Relaxed structures: Sr2HfSnO6

Hydrostatic pressure was applied to Sr2HfSnO6. The atoms and the lattice relaxed at each pressure.

Sr2HfSnO6 (P4/mmm), at 4 GPa, relaxed in PBE (GPAW):
{"group": "P4/mmm", "cell": {"a": 4.106, "c": 8.151}, "sites": [["Hf", "1d", 0.5, 0.5, 0.5], ["O", "2e", 0, 0.5, 0.5], ["O", "2f", 0, 0.5, 0], ["O", "2h", 0.5, 0.5, 0.2476], ["Sn", "1c", 0.5, 0.5, 0], ["Sr", "2g", 0, 0, 0.2464]]}

Sr2HfSnO6 (P4/mmm), at 8 GPa, relaxed in PBE (GPAW):
{"group": "P4/mmm", "cell": {"a": 4.075, "c": 8.092}, "sites": [["Hf", "1d", 0.5, 0.5, 0.5], ["O", "2e", 0, 0.5, 0.5], ["O", "2f", 0, 0.5, 0], ["O", "2h", 0.5, 0.5, 0.2475], ["Sn", "1c", 0.5, 0.5, 0], ["Sr", "2g", 0, 0, 0.2466]]}

Sr2HfSnO6 (P4/mmm), at 16 GPa, relaxed in PBE (GPAW):
{"group": "P4/mmm", "cell": {"a": 4.022, "c": 7.989}, "sites": [["Hf", "1d", 0.5, 0.5, 0.5], ["O", "2e", 0, 0.5, 0.5], ["O", "2f", 0, 0.5, 0], ["O", "2h", 0.5, 0.5, 0.2474], ["Sn", "1c", 0.5, 0.5, 0], ["Sr", "2g", 0, 0, 0.2469]]}
